Relaxed structures: Ni4CuAgIn6

A uniaxial stress strained Ni4CuAgIn6 along [100]. Positive strain is tensile. Indices refer to the conventional cell of the ordered crystal (P2/m). The atoms and the rest of the lattice relaxed, so that the only stress is the imposed one.

Ni4CuAgIn6 (P2/m), +0.8% uniaxial strain along [100], relaxed in r2SCAN (VASP):
{"group": "P2/m", "cell": {"a": 5.3, "b": 8.851, "c": 5.33, "beta": 119.13}, "sites": [["Ag", "1g", 0.5, 0, 0.5], ["Cu", "1f", 0, 0.5, 0.5], ["In", "1a", 0, 0, 0], ["In", "1b", 0, 0.5, 0], ["In", "4o", 0.3294, 0.2546, 0.6802], ["Ni", "1c", 0, 0, 0.5], ["Ni", "1d", 0.5, 0, 0], ["Ni", "1e", 0.5, 0.5, 0], ["Ni", "1h", 0.5, 0.5, 0.5]]}

Ni4CuAgIn6 (P2/m), +0.8% uniaxial strain along [100], relaxed in PBEsol (VASP):
{"group": "P2/m", "cell": {"a": 5.267, "b": 8.796, "c": 5.295, "beta": 119.14}, "sites": [["Ag", "1g", 0.5, 0, 0.5], ["Cu", "1f", 0, 0.5, 0.5], ["In", "1a", 0, 0, 0], ["In", "1b", 0, 0.5, 0], ["In", "4o", 0.3295, 0.2544, 0.6797], ["Ni", "1c", 0, 0, 0.5], ["Ni", "1d", 0.5, 0, 0], ["Ni", "1e", 0.5, 0.5, 0], ["Ni", "1h", 0.5, 0.5, 0.5]]}

Ni4CuAgIn6 (P2/m), +1.6% uniaxial strain along [100], relaxed in r2SCAN (VASP):
{"group": "P2/m", "cell": {"a": 5.327, "b": 8.841, "c": 5.342, "beta": 119.43}, "sites": [["Ag", "1g", 0.5, 0, 0.5], ["Cu", "1e", 0.5, 0.5, 0], ["In", "1a", 0, 0, 0], ["In", "1b", 0, 0.5, 0], ["In", "4o", 0.3213, 0.2546, 0.6713], ["Ni", "1c", 0, 0, 0.5], ["Ni", "1d", 0.5, 0, 0], ["Ni", "1f", 0, 0.5, 0.5], ["Ni", "1h", 0.5, 0.5, 0.5]]}

Ni4CuAgIn6 (P2/m), +1.6% uniaxial strain along [100], relaxed in PBEsol (VASP):
{"group": "P2/m", "cell": {"a": 5.292, "b": 8.786, "c": 5.309, "beta": 119.45}, "sites": [["Ag", "1g", 0.5, 0, 0.5], ["Cu", "1e", 0.5, 0.5, 0], ["In", "1a", 0, 0, 0], ["In", "1b", 0, 0.5, 0], ["In", "4o", 0.3218, 0.2544, 0.6712], ["Ni", "1c", 0, 0, 0.5], ["Ni", "1d", 0.5, 0, 0], ["Ni", "1f", 0, 0.5, 0.5], ["Ni", "1h", 0.5, 0.5, 0.5]]}

Ni4CuAgIn6 (P2/m), +2.4% uniaxial strain along [100], relaxed in r2SCAN (VASP):
{"group": "P2/m", "cell": {"a": 5.322, "b": 8.83, "c": 5.374, "beta": 119.56}, "sites": [["Ag", "1c", 0, 0, 0.5], ["Cu", "1e", 0.5, 0.5, 0], ["In", "1a", 0, 0, 0], ["In", "1b", 0, 0.5, 0], ["In", "4o", 0.3493, 0.2546, 0.6721], ["Ni", "1d", 0.5, 0, 0], ["Ni", "1f", 0, 0.5, 0.5], ["Ni", "1g", 0.5, 0, 0.5], ["Ni", "1h", 0.5, 0.5, 0.5]]}

Ni4CuAgIn6 (P2/m), +2.4% uniaxial strain along [100], relaxed in PBEsol (VASP):
{"group": "P2/m", "cell": {"a": 5.288, "b": 8.775, "c": 5.338, "beta": 119.53}, "sites": [["Ag", "1c", 0, 0, 0.5], ["Cu", "1e", 0.5, 0.5, 0], ["In", "1a", 0, 0, 0], ["In", "1b", 0, 0.5, 0], ["In", "4o", 0.3486, 0.2544, 0.6719], ["Ni", "1d", 0.5, 0, 0], ["Ni", "1f", 0, 0.5, 0.5], ["Ni", "1g", 0.5, 0, 0.5], ["Ni", "1h", 0.5, 0.5, 0.5]]}

Ni4CuAgIn6 (P2/m), +2.4% uniaxial strain along [100], other dimensions held, relaxed in r2SCAN (VASP):
{"group": "P2/m", "cell": {"a": 5.363, "b": 8.859, "c": 5.384, "beta": 119.39}, "sites": [["Ag", "1g", 0.5, 0, 0.5], ["Cu", "1e", 0.5, 0.5, 0], ["In", "1a", 0, 0, 0], ["In", "1b", 0, 0.5, 0], ["In", "4o", 0.3209, 0.2546, 0.6716], ["Ni", "1c", 0, 0, 0.5], ["Ni", "1d", 0.5, 0, 0], ["Ni", "1f", 0, 0.5, 0.5], ["Ni", "1h", 0.5, 0.5, 0.5]]}

Ni4CuAgIn6 (P2/m), +2.4% uniaxial strain along [100], other dimensions held, relaxed in PBEsol (VASP):
{"group": "P2/m", "cell": {"a": 5.328, "b": 8.805, "c": 5.351, "beta": 119.41}, "sites": [["Ag", "1g", 0.5, 0, 0.5], ["Cu", "1e", 0.5, 0.5, 0], ["In", "1a", 0, 0, 0], ["In", "1b", 0, 0.5, 0], ["In", "4o", 0.3214, 0.2544, 0.6715], ["Ni", "1c", 0, 0, 0.5], ["Ni", "1d", 0.5, 0, 0], ["Ni", "1f", 0, 0.5, 0.5], ["Ni", "1h", 0.5, 0.5, 0.5]]}
